Relaxed structures: HfZrSe3Te

One point defect at a time was put into HfZrSe3Te: Se-on-Te antisite (next to 1 Hf and 2 Zr); Te vacancy (next to 2 Hf and 1 Zr); Hf interstitial. The perfect cell has 24 atoms. Its lattice was held, and the atoms relaxed.

HfZrSe3Te (Pm), relaxed in r2SCAN+D3(BJ):
{"group": "Pm", "cell": {"a": 6.581, "b": 3.813, "c": 12.737, "beta": 90.08}, "sites": [["Hf", "1b", 0.4993, 0.5, 0.015], ["Hf", "1b", 0.5002, 0.5, 0.4946], ["Se", "1a", 0.3359, 0, 0.3735], ["Se", "1a", 0.6626, 0, 0.1322], ["Se", "1a", 0.6641, 0, 0.6159], ["Se", "1b", 0.1693, 0.5, 0.6164], ["Se", "1b", 0.1708, 0.5, 0.1337], ["Se", "1b", 0.8306, 0.5, 0.3729], ["Te", "1a", 0.3348, 0, 0.8677], ["Te", "1b", 0.8322, 0.5, 0.8675], ["Zr", "1a", 0, 0, 0.016], ["Zr", "1a", 0.0002, 0, 0.4946]]}

HfZrSe3Te (Pm), relaxed in rVV10:
{"group": "Pm", "cell": {"a": 6.649, "b": 3.856, "c": 12.736, "beta": 90.1}, "sites": [["Hf", "1b", 0.5, 0.5, 0.0152], ["Hf", "1b", 0.5001, 0.5, 0.4946], ["Se", "1a", 0.3356, 0, 0.3712], ["Se", "1a", 0.663, 0, 0.1344], ["Se", "1a", 0.6644, 0, 0.6184], ["Se", "1b", 0.1691, 0.5, 0.6189], ["Se", "1b", 0.17, 0.5, 0.1357], ["Se", "1b", 0.8311, 0.5, 0.3707], ["Te", "1a", 0.3342, 0, 0.8652], ["Te", "1b", 0.8318, 0.5, 0.865], ["Zr", "1a", 0.0007, 0, 0.0159], ["Zr", "1a", 0, 0, 0.4948]]}

A neutral Se-on-Te antisite (next to 1 Hf and 2 Zr) in HfZrSe3Te (Pm), 24-atom cell, relaxed in r2SCAN+D3(BJ):
24
Lattice="-6.5812 3.8131 -0.0044 6.5812 3.8131 0.0044 -0.0082 -3.8131 -12.7369" pbc="T T T"
Zr 0.012 -0.005 -12.581
Hf -3.25 1.907 -12.583
Hf 3.221 1.907 -12.585
Zr 0.012 3.818 -12.581
Se -1.099 -1.907 -11.079
Se -4.36 0.001 -11.073
Se 2.221 -0.001 -11.068
Se -1.149 1.907 -11.061
Se -2.22 -0.004 -7.972
Se -5.474 1.907 -7.989
Se 1.111 1.907 -7.978
Se -2.22 3.818 -7.972
Zr -0.006 0 -6.433
Hf -3.3 1.907 -6.437
Hf 3.285 1.907 -6.418
Zr -0.006 3.813 -6.433
Se 2.201 -0.006 -4.882
Se -1.12 1.907 -4.888
Se 5.468 1.907 -4.874
Se 2.201 3.819 -4.882
Te 1.058 1.907 -1.714
Te -2.208 3.827 -1.709
Te 4.374 3.799 -1.705
Se 1.136 5.72 -1.418

A neutral Se-on-Te antisite (next to 1 Hf and 2 Zr) in HfZrSe3Te (Pm), 24-atom cell, relaxed in rVV10:
24
Lattice="-6.6486 3.8563 -0.0059 6.6486 3.8563 0.0059 -0.0112 -3.8563 -12.7361" pbc="T T T"
Zr 0.005 0.02 -12.579
Hf -3.319 1.928 -12.568
Hf 3.274 1.928 -12.579
Zr 0.005 3.837 -12.579
Se -1.13 -1.928 -11.061
Se -4.413 0.011 -11.04
Se 2.236 -0.011 -11.034
Se -1.152 1.928 -11.025
Se -2.243 -0.004 -8.002
Se -5.534 1.928 -8.021
Se 1.119 1.928 -8.008
Se -2.243 3.86 -8.002
Zr -0.007 -0.001 -6.434
Hf -3.334 1.928 -6.436
Hf 3.317 1.928 -6.416
Zr -0.007 3.857 -6.434
Se -1.129 1.928 -4.856
Se 2.22 -0.006 -4.85
Se 5.525 1.928 -4.841
Se 2.22 3.862 -4.85
Te 1.101 1.928 -1.754
Te -2.225 3.854 -1.748
Te 4.424 3.859 -1.742
Se 1.131 5.784 -1.451

A neutral Te vacancy (next to 2 Hf and 1 Zr) in HfZrSe3Te (Pm), 24-atom cell, spin-polarized, relaxed in r2SCAN+D3(BJ):
23
Lattice="-6.5812 3.8131 -0.0044 6.5812 3.8131 0.0044 -0.0082 -3.8131 -12.7369" pbc="T T T"
Zr -0.026 0 -12.566
Zr -0.011 3.813 -12.594
Hf -3.327 1.858 -12.509
Hf 3.254 1.955 -12.505
Se -1.128 -1.92 -11.067
Se 2.229 0 -11.079
Se -1.128 1.92 -11.067
Se -4.406 0 -11.028
Se -2.213 0 -7.977
Se -5.472 1.904 -7.98
Se 1.109 1.909 -7.975
Se -2.209 3.813 -7.969
Zr -0.003 0 -6.428
Hf -3.292 1.907 -6.433
Hf 3.289 1.906 -6.428
Zr -0.002 3.813 -6.416
Se 2.21 0 -4.886
Se -1.12 1.901 -4.87
Se 5.461 1.912 -4.865
Se 2.216 3.813 -4.879
Te 1.146 1.91 -1.699
Te -2.218 3.813 -1.685
Te 1.146 5.716 -1.699

A neutral Te vacancy (next to 2 Hf and 1 Zr) in HfZrSe3Te (Pm), 24-atom cell, spin-polarized, relaxed in rVV10 (doubtful):
23
Lattice="-6.6486 3.8563 -0.0059 6.6486 3.8563 0.0059 -0.0112 -3.8563 -12.7361" pbc="T T T"
Zr -0.037 0 -12.572
Zr 0.013 3.856 -12.586
Hf -3.367 1.876 -12.511
Hf 3.281 1.98 -12.505
Se 2.251 0 -11.055
Se -1.142 -1.95 -11.049
Se -4.453 0 -10.993
Se -1.142 1.95 -11.049
Se -2.237 0 -8.009
Se -5.535 1.925 -8.011
Se 1.114 1.931 -8.005
Se -2.233 3.856 -7.997
Zr -0.005 0 -6.425
Hf -3.328 1.928 -6.433
Hf 3.32 1.929 -6.427
Zr -0.006 3.856 -6.413
Se 2.228 0 -4.855
Se -1.133 1.922 -4.836
Se 5.516 1.935 -4.83
Se 2.236 3.856 -4.847
Te 1.157 1.929 -1.732
Te -2.236 3.856 -1.724
Te 1.157 5.783 -1.732

A neutral Hf interstitial in HfZrSe3Te (Pm), 24-atom cell, relaxed in r2SCAN+D3(BJ):
25
Lattice="-6.5812 3.8131 -0.0044 6.5812 3.8131 0.0044 -0.0082 -3.8131 -12.7369" pbc="T T T"
Zr -0.015 3.813 -12.705
Hf -3.266 -1.845 -12.499
Zr -0.08 0 -12.5
Hf -3.266 1.845 -12.499
Se 2.214 0 -11.092
Se -1.108 -1.948 -11.027
Se -4.422 0 -11.044
Se -1.108 1.948 -11.027
Se -2.218 0 -8.006
Se -5.462 1.903 -8.016
Se 1.119 1.91 -8.012
Se -2.222 3.813 -7.904
Hf -3.324 1.848 -6.471
Hf 3.257 1.965 -6.467
Zr 0.061 3.813 -6.465
Zr 0.003 0 -6.437
Se 2.212 3.813 -4.857
Se 2.241 0 -4.829
Se -1.131 1.933 -4.819
Se 5.45 1.88 -4.815
Hf -0.004 0 -3.34
Te 1.16 2.003 -1.706
Te -2.206 3.813 -1.672
Te 4.261 3.813 -1.695
Te 1.16 5.623 -1.706

A neutral Hf interstitial in HfZrSe3Te (Pm), 24-atom cell, relaxed in rVV10:
25
Lattice="-6.6486 3.8563 -0.0059 6.6486 3.8563 0.0059 -0.0112 -3.8563 -12.7361" pbc="T T T"
Zr -0.018 3.856 -12.685
Hf -3.298 -1.859 -12.462
Zr -0.091 0 -12.466
Hf -3.298 1.859 -12.462
Se -1.117 -1.972 -10.969
Se -4.476 0 -10.985
Se 2.231 0 -11.038
Se -1.117 1.972 -10.969
Se -2.238 0 -8.065
Se -5.524 1.926 -8.074
Se 1.125 1.93 -8.068
Se -2.243 3.856 -7.962
Zr 0.001 0 -6.471
Hf -3.361 1.866 -6.504
Hf 3.288 1.99 -6.498
Zr 0.062 3.856 -6.493
Se 2.231 3.856 -4.853
Se 2.271 0 -4.832
Se 5.502 1.895 -4.816
Se -1.146 1.962 -4.822
Hf -0.004 0 -3.331
Te 1.175 2.034 -1.704
Te -2.227 3.856 -1.679
Te 4.295 3.856 -1.691
Te 1.175 5.679 -1.704
